Computed properties of CsTcI6 (R-3m)

CsTcI6 was derived from CsTcCl6 (R-3m) by replacing Cl by I.

How was it computed?
r2SCAN: meta-GGA DFT (VASP), gave the structure
PBEsol: plane-wave DFT (Quantum ESPRESSO), relaxed for itself
PET-MAD-S 1.6: machine-learned potential, relaxed for itself

Computing times, on virtual CPUs of a shared Intel Xeon server
Method | k-points | One run
r2SCAN (VASP) | 7×7×7 | not given
PBEsol (Quantum ESPRESSO) | 7×7×7 | 3.7 min on 8 CPUs
TM (VASP) | 7×7×7 | not given
PET-MAD-S 1.6 | n/a | under 1 s on 1 CPU
One run is the wall time to compute the 8-atom cell from scratch, at fixed geometry with those k-points, plus any analysis of its bands, orbitals and charges, which differs between methods.

A machine-learned potential finds that this structure, once disturbed, distorts and gains at least 49 meV per atom. The formation energy's elemental references include the I2 molecule. The density of states is a broadened average over interpolated bands, and can be 20% or more from the value at the Fermi level itself.

Where are the atoms?
data_CsTcI6
_symmetry_space_group_name_H-M 'R-3m'
_symmetry_Int_Tables_number 166
_cell_length_a 7.727
_cell_length_b 7.727
_cell_length_c 20.772
_cell_angle_alpha 90
_cell_angle_beta 90
_cell_angle_gamma 120
loop_
_atom_site_label
_atom_site_fract_x
_atom_site_fract_y
_atom_site_fract_z
I1 0.0033 0.5016 0.092
Tc1 0 0 0.5
Cs1 0 0 0

What does the calculation predict?
Property | r2SCAN | PBEsol | PET-MAD-S 1.6
Formation energy (eV/atom) | −0.578 | −0.556 | −0.578
Volume per atom (Å³) | 44.75 | 41.37 | 43.03
Density of states at E_F (states/eV per atom) | 1.50 | 1.42 | n/a
Highest phonon at Γ (cm⁻¹) | n/a | n/a | 165

It has no band gap in r2SCAN, and the states at the Fermi level are mainly Tc d and I p. Local-orbital LDA in the program SIESTA disagrees on the formation energy, giving −0.873 eV/atom. The hybrid HSE06 in the program VASP has no result, as it failed a test of convergence. PBEsol+DMFT in the program w2dynamics has no result, as its moments came out too far above those with which the cell was relaxed.

What is known of its stability?
At 0 K, local-orbital LDA in the program SIESTA finds it unstable, with imaginary vibration at the zone centre (down to 31i cm⁻¹).